Relaxed structures: TiTaCr

In TiTaCr, a fraction x of the Ti atoms was replaced by Hf. Every composition used one cell of 12 atoms with 4 of these sites, and the atoms and the lattice relaxed.

HfTi3Ta4Cr4 (P2/m), relaxed in PBEsol:
{"group": "P2/m", "cell": {"a": 5.314, "b": 4.872, "c": 7.104, "beta": 90.18}, "sites": [["Cr", "4o", 0.2444, 0.2533, 0.2549], ["Hf", "1d", 0.5, 0, 0], ["Ta", "2m", 0.2465, 0, 0.6196], ["Ta", "2n", 0.2431, 0.5, 0.8738], ["Ti", "1a", 0, 0, 0], ["Ti", "1f", 0, 0.5, 0.5], ["Ti", "1h", 0.5, 0.5, 0.5]]}

HfTi3Ta4Cr4 (P2/m), relaxed in HSE06:
{"group": "P2/m", "cell": {"a": 5.478, "b": 4.868, "c": 7.041, "beta": 90.03}, "sites": [["Cr", "4o", 0.2444, 0.2565, 0.7458], ["Hf", "1d", 0.5, 0, 0], ["Ta", "2m", 0.2461, 0, 0.3813], ["Ta", "2n", 0.2416, 0.5, 0.1261], ["Ti", "1a", 0, 0, 0], ["Ti", "1f", 0, 0.5, 0.5], ["Ti", "1h", 0.5, 0.5, 0.5]]}

HfTiTa2Cr2 (C2/m), relaxed in r2SCAN:
{"group": "C2/m", "cell": {"a": 8.991, "b": 4.94, "c": 5.468, "beta": 127.15}, "sites": [["Cr", "4e", 0.25, 0.25, 0], ["Hf", "2c", 0, 0, 0.5], ["Ta", "4i", 0.122, 0.5, 0.3685], ["Ti", "2a", 0, 0, 0]]}

HfTiTa2Cr2 (C2/m), relaxed in PBEsol:
{"group": "C2/m", "cell": {"a": 8.912, "b": 4.913, "c": 5.389, "beta": 126.67}, "sites": [["Cr", "4e", 0.25, 0.25, 0], ["Hf", "2c", 0, 0, 0.5], ["Ta", "4i", 0.1221, 0.5, 0.3688], ["Ti", "2a", 0, 0, 0]]}

HfTiTa2Cr2 (C2/m), relaxed in HSE06:
{"group": "C2/m", "cell": {"a": 8.991, "b": 4.91, "c": 5.572, "beta": 128.03}, "sites": [["Cr", "4e", 0.25, 0.25, 0], ["Hf", "2c", 0, 0, 0.5], ["Ta", "4i", 0.1213, 0.5, 0.3671], ["Ti", "2a", 0, 0, 0]]}

Hf3TiTa4Cr4 (P2/m), relaxed in PBEsol:
{"group": "P2/m", "cell": {"a": 5.514, "b": 4.941, "c": 7.152, "beta": 90.32}, "sites": [["Cr", "4o", 0.2594, 0.2538, 0.2548], ["Hf", "1a", 0, 0, 0], ["Hf", "1d", 0.5, 0, 0], ["Hf", "1f", 0, 0.5, 0.5], ["Ta", "2m", 0.2586, 0, 0.6185], ["Ta", "2n", 0.2556, 0.5, 0.8751], ["Ti", "1h", 0.5, 0.5, 0.5]]}

Hf3TiTa4Cr4 (P2/m), relaxed in HSE06:
{"group": "P2/m", "cell": {"a": 5.706, "b": 4.944, "c": 7.088, "beta": 90.21}, "sites": [["Cr", "4o", 0.2602, 0.2594, 0.2529], ["Hf", "1a", 0, 0, 0], ["Hf", "1d", 0.5, 0, 0], ["Hf", "1f", 0, 0.5, 0.5], ["Ta", "2m", 0.2601, 0, 0.6176], ["Ta", "2n", 0.2567, 0.5, 0.8751], ["Ti", "1h", 0.5, 0.5, 0.5]]}

HfTaCr (Imma), relaxed in r2SCAN:
{"group": "Imma", "cell": {"a": 5.002, "b": 5.695, "c": 7.192}, "sites": [["Cr", "4c", 0.25, 0.25, 0.25], ["Hf", "4a", 0, 0, 0], ["Ta", "4e", 0, 0.25, 0.6208]]}

HfTaCr (Imma), relaxed in PBEsol:
{"group": "Imma", "cell": {"a": 4.976, "b": 5.611, "c": 7.176}, "sites": [["Cr", "4c", 0.25, 0.25, 0.25], ["Hf", "4a", 0, 0, 0], ["Ta", "4e", 0, 0.25, 0.6209]]}

HfTaCr (Imma), relaxed in HSE06:
{"group": "Imma", "cell": {"a": 4.974, "b": 5.818, "c": 7.119}, "sites": [["Cr", "4c", 0.25, 0.25, 0.25], ["Hf", "4a", 0, 0, 0], ["Ta", "4e", 0, 0.25, 0.6206]]}
